Orthorhombic Ni3Cu3Sn2 from first principles

The starting structure is that of Ni3Sn (Fm-3m), with 1/2 of the Ni replaced by Cu in one ordered arrangement.

Method
Structure relaxed by PBEsol in our DFT code. Relaxed separately: the hybrid HSE06 (our DFT code), the machine-learned potential PET-OMat-S and r2SCAN (our DFT code).

Computing times, on virtual CPUs of a shared AMD EPYC server
Method | k-points | One run
PBEsol (our DFT code) | 10×10×5 | 53 s on 1 CPU
TM (VASP) | 10×10×5 | not given
r2SCAN (our DFT code) | 10×10×5 | 45 s on 1 CPU
HSE06 (our DFT code) | 8×8×4 | 53 s on 6 CPUs
PET-OMat-S | n/a | under 1 s on 1 CPU
One run is the wall time to compute the 8-atom cell from scratch, at fixed geometry with those k-points, plus any analysis of its bands, orbitals and charges, which differs between methods.

The properties listed below are for a state with no moment on Ni. HSE06 tends to make a metal's bands too wide and its moments too large, so a GGA is often nearer to measurement. The density of states is a broadened average over interpolated bands, and can be 20% or more from the value at the Fermi level itself.

Structure
data_Ni3Cu3Sn2
_symmetry_space_group_name_H-M 'Pmmm'
_symmetry_Int_Tables_number 47
_cell_length_a 3.769
_cell_length_b 3.787
_cell_length_c 7.297
_cell_angle_alpha 90
_cell_angle_beta 90
_cell_angle_gamma 90
loop_
_atom_site_label
_atom_site_fract_x
_atom_site_fract_y
_atom_site_fract_z
Ni1 0 0 0.5
Ni2 0 0.5 0.2489
Cu1 0.5 0 0.2517
Cu2 0.5 0.5 0
Sn1 0 0 0
Sn2 0.5 0.5 0.5

Properties
Property | PBEsol | HSE06 | PET-OMat-S | r2SCAN
Formation energy (eV/atom) | −0.100 | −0.104 | −0.076 | −0.031
Volume per atom (Å³) | 13.02 | 13.34 | 13.57 | 13.18
Bulk modulus (GPa) | 163 | n/a | 136 | 158
Density of states at E_F (states/eV per atom) | 0.54 | 0.37 | n/a | 0.51
Shear modulus (GPa) | 50 | n/a | 41 | 47
Debye temperature from elasticity (K) | 323 | n/a | 296 | 315
Highest phonon at Γ (cm⁻¹) | 237 | n/a | 221 | 234

It has no band gap in PBEsol. It has none in HSE06 either.

Stability
At 0 K, PBEsol finds no imaginary vibration at the zone centre.